Relaxed structures: KAlMo2O8

Films of KAlMo2O8 with (10-10) faces were cut to different thicknesses. Each has the bulk's composition, and bare surfaces. Indices refer to the conventional cell of the ordered crystal (P-3m1). The in-plane lattice was held at the bulk's, and all atoms relaxed.

KAlMo2O8 (P-3m1), relaxed in r2SCAN (VASP):
{"group": "P-3m1", "cell": {"a": 5.555, "c": 7.002}, "sites": [["Al", "1a", 0, 0, 0], ["K", "1b", 0, 0, 0.5], ["Mo", "2d", "1/3", "2/3", 0.761], ["O", "2d", "1/3", "2/3", 0.5143], ["O", "6i", 0.1578, 0.3156, 0.8408]]}

The (10-10) surface of KAlMo2O8 (P-3m1), 4.9 Å film, relaxed in r2SCAN (VASP):
12
Lattice="5.5547 0 0 0 7.0024 0 0 0 16.2382" pbc="T T F"
O 0 6.551 4.743
Mo 0 6.878 6.387
O 2.777 1.213 6.852
O 1.346 6.018 7.113
O 4.208 6.018 7.113
Al 2.777 0 8.119
K 2.777 3.501 8.119
O 1.346 0.985 9.125
O 4.208 0.985 9.125
O 2.777 5.789 9.386
Mo 0 0.124 9.851
O 0 0.452 11.495

The (10-10) surface of KAlMo2O8 (P-3m1), 9.7 Å film, relaxed in r2SCAN (VASP):
24
Lattice="5.5547 0 0 0 7.0024 0 0 0 21.0954" pbc="T T F"
O 0 6.413 4.951
Mo 0 6.706 6.598
O 2.777 1.062 6.776
O 1.389 5.852 7.246
O 4.166 5.852 7.246
K 2.777 3.437 7.739
Al 2.777 6.959 8.125
O 1.412 0.883 9.088
O 4.143 0.883 9.088
O 2.777 5.612 9.449
O 0 3.318 9.514
Mo 0 1.632 9.876
Mo 2.777 5.37 11.219
O 0 1.39 11.646
O 2.777 3.684 11.581
O 1.366 6.119 12.007
O 4.189 6.119 12.007
Al 0 0.043 12.97
K 0 3.565 13.356
O 1.389 1.15 13.849
O 4.166 1.15 13.849
O 0 5.94 14.319
Mo 2.777 0.296 14.497
O 2.777 0.589 16.144
